NaAuSe (Cmme)

This crystal was derived from InCuO (Cmme; itself made from Cu2O by substitution) by replacing Cu by Au, then replacing O by Se, then replacing In by Na.

PBE: plane-wave DFT (VASP), gave the structure
SevenNet-l3i5: machine-learned potential, relaxed for itself

Computing times, on virtual CPUs of a shared server
Method | k-points | One run
PBE (VASP) | 7×7×6 | 2.9 min on 1 CPU
SevenNet-l3i5 | n/a | under 1 s on 1 CPU
One run is the wall time to compute the 6-atom cell from scratch, at fixed geometry with those k-points, plus any analysis of its bands, orbitals and charges, which differs between methods.

The cell's proportions changed by 69% as it relaxed. A machine-learned potential finds that this structure, once disturbed, distorts and gains at least 95 meV per atom. In PBE, the conduction edge lies off the points of symmetry and was only roughly located, which at times puts the electron mass 10% or more off.

data_NaAuSe
_symmetry_space_group_name_H-M 'Cmme'
_symmetry_Int_Tables_number 67
_cell_length_a 8.018
_cell_length_b 10.139
_cell_length_c 4.931
_cell_angle_alpha 90
_cell_angle_beta 90
_cell_angle_gamma 90
loop_
_atom_site_label
_atom_site_fract_x
_atom_site_fract_y
_atom_site_fract_z
Se1 0 0.75 0.2195
Au1 0.25 0.25 0.5
Na1 0 0 0

Band gap (eV): PBE gives 1.81
Formation energy (eV/atom): PBE gives −0.532, SevenNet-l3i5 gives −0.510
Volume per atom (Å³): PBE gives 33.40, SevenNet-l3i5 gives 33.47
Harmonic-mean electron mass (m_e): PBE gives 0.518
Harmonic-mean hole mass (m_e): PBE gives 1.00
Highest TO phonon at Γ (cm⁻¹): PBE gives 268, SevenNet-l3i5 gives 258

In PBE the gap is indirect; the valence edge is mainly Se p and Au d.

At 0 K, PBE finds it unstable, with imaginary vibration at the zone centre (down to 88i cm⁻¹).